Relaxed structures: Ba2ZrTiS6

In Ba2ZrTiS6, every S atom was replaced by Se or Te. Each began in the structure of Ba2ZrTiS6, and the atoms and the lattice relaxed within its symmetry.

Ba2ZrTiSe6 (P-3m1), held on the lattice of Ba2ZrTiS6, relaxed in PBEsol (Quantum ESPRESSO):
{"group": "P-3m1", "cell": {"a": 6.71, "c": 5.97}, "sites": [["Ba", "2d", "1/3", "2/3", 0.7511], ["Se", "6i", 0.1793, 0.3586, 0.2623], ["Ti", "1b", 0, 0, 0.5], ["Zr", "1a", 0, 0, 0]]}
